RuPdAl2 (P4/mmm)

This crystal was derived from RuNiAl2 (P4/mmm; itself made from CoFe by substitution) by replacing Ni by Pd.

How was it computed?
VASP relaxed the cell in LDA, with PBE PAW potentials (Al, Ru_pv, Pd), a 500 eV cutoff, Gaussian smearing of 0.1 eV. A copy was also relaxed with the machine-learned potential SevenNet-0.

Computing times, on virtual CPUs of a shared server
Method | k-points | One run
LDA (VASP) | 13×13×7 | not given
r2SCAN (GPAW) | 13×13×7 | 2 min on 4 CPUs
SevenNet-0 | n/a | under 1 s on 1 CPU
One run is the wall time to compute the 4-atom cell from scratch, at fixed geometry with those k-points, plus any analysis of its bands, orbitals and charges, which differs between methods.

The density of states is a broadened average over interpolated bands, and can be 20% or more from the value at the Fermi level itself. The Fermi velocity is from interpolated bands, which at times puts it 10 to 20% too low.

Where are the atoms?
data_RuPdAl2
_symmetry_space_group_name_H-M 'P4/mmm'
_symmetry_Int_Tables_number 123
_cell_length_a 3.011
_cell_length_b 3.011
_cell_length_c 5.865
_cell_angle_alpha 90
_cell_angle_beta 90
_cell_angle_gamma 90
loop_
_atom_site_label
_atom_site_fract_x
_atom_site_fract_y
_atom_site_fract_z
Al1 0 0 0.2656
Pd1 0.5 0.5 0
Ru1 0.5 0.5 0.5

What does the calculation predict?
Property | LDA | SevenNet-0
Formation energy (eV/atom) | −0.872 | −0.889
Volume per atom (Å³) | 13.29 | 13.97
Bulk modulus (GPa) | n/a | 174
Density of states at E_F (states/eV per atom) | 0.20 | n/a
Highest phonon at Γ (cm⁻¹) | 400 | 362
Mean Fermi velocity (10⁵ m/s) | 7.7 | n/a

It has no band gap in LDA, and the states at the Fermi level are mainly Ru d and Pd d.

What is known of its stability?
At 0 K, LDA finds no imaginary vibration at the zone centre.